Relaxed structures: Ba3Mg2Zn

Films of Ba3Mg2Zn were cut with (110) or (101) faces. Each has the bulk's composition, and bare surfaces. Indices refer to the conventional cell of the ordered crystal (P4/mmm). On the cubic axes of the simpler crystal in which Mg and Zn aren't told apart, (110) is of the type {110} and (101) is of the type {310}. The in-plane lattice was held at the bulk's, and all atoms relaxed.

The (110) surface of Ba3Mg2Zn (P4/mmm), 11.6 Å film, relaxed in r2SCAN:
24
Lattice="13.2325 0 0 0 5.9452 0 0 0 21.7006" pbc="T T F"
Ba 0 2.973 6.129
Ba 4.635 2.973 6.334
Ba 8.598 2.973 6.334
Zn 6.616 0 6.725
Mg 2.273 0 6.768
Mg 10.959 0 6.768
Mg 2.236 2.973 9.048
Mg 10.997 2.973 9.048
Zn 6.616 2.973 9.136
Ba 0 0 9.502
Ba 4.653 0 9.471
Ba 8.58 0 9.471
Ba 0 2.973 12.198
Ba 4.653 2.973 12.229
Ba 8.58 2.973 12.229
Zn 6.616 0 12.565
Mg 2.236 0 12.652
Mg 10.997 0 12.652
Mg 2.273 2.973 14.932
Mg 10.959 2.973 14.932
Zn 6.616 2.973 14.975
Ba 4.635 0 15.367
Ba 8.598 0 15.367
Ba 0 0 15.572

The (110) surface of Ba3Mg2Zn (P4/mmm), 11.6 Å film, relaxed in PBEsol:
24
Lattice="12.977 0 0 0 5.801 0 0 0 21.7006" pbc="T T F"
Ba 0 2.9 6.241
Ba 4.541 2.9 6.4
Ba 8.436 2.9 6.4
Zn 6.489 0 6.807
Mg 2.245 0 6.858
Mg 10.732 0 6.858
Mg 2.211 2.9 9.127
Mg 10.766 2.9 9.127
Zn 6.489 2.9 9.164
Ba 0 0 9.528
Ba 4.581 0 9.512
Ba 8.396 0 9.512
Ba 0 2.9 12.173
Ba 4.581 2.9 12.189
Ba 8.396 2.9 12.189
Zn 6.489 0 12.537
Mg 2.211 0 12.574
Mg 10.766 0 12.574
Mg 2.245 2.9 14.843
Mg 10.732 2.9 14.843
Zn 6.489 2.9 14.894
Ba 4.541 0 15.301
Ba 8.436 0 15.301
Ba 0 0 15.459

The (101) surface of Ba3Mg2Zn (P4/mmm), 11.7 Å film, relaxed in r2SCAN:
18
Lattice="13.8842 0 0 0 4.2039 0 0 0 23.577" pbc="T T F"
Ba 7.653 0 6.475
Mg 1.313 2.102 6.85
Ba 12.088 0 7.375
Zn 6.432 2.102 8.668
Ba 3.728 0 8.965
Mg 9.411 2.102 9.007
Mg 0.214 2.102 9.727
Ba 7.11 0 11.169
Ba 11.363 0 11.788
Zn 4.42 2.102 11.788
Ba 1.731 0 12.408
Mg 8.626 2.102 13.85
Ba 5.113 0 14.612
Mg 13.314 2.102 14.57
Zn 2.409 2.102 14.909
Ba 10.637 0 16.202
Mg 7.528 2.102 16.726
Ba 1.188 0 17.101

The (101) surface of Ba3Mg2Zn (P4/mmm), 11.7 Å film, relaxed in PBEsol:
18
Lattice="13.6099 0 0 0 4.1019 0 0 0 23.577" pbc="T T F"
Ba 7.522 0 6.611
Mg 1.277 2.051 6.909
Ba 11.849 0 7.447
Zn 6.243 2.051 8.748
Ba 3.61 0 9.029
Mg 9.261 2.051 9.113
Mg 0.167 2.051 9.801
Ba 6.971 0 11.171
Ba 11.138 0 11.788
Zn 4.333 2.051 11.788
Ba 1.695 0 12.406
Mg 8.499 2.051 13.776
Ba 5.056 0 14.548
Mg 13.015 2.051 14.464
Zn 2.423 2.051 14.829
Ba 10.427 0 16.13
Mg 7.389 2.051 16.668
Ba 1.144 0 16.966
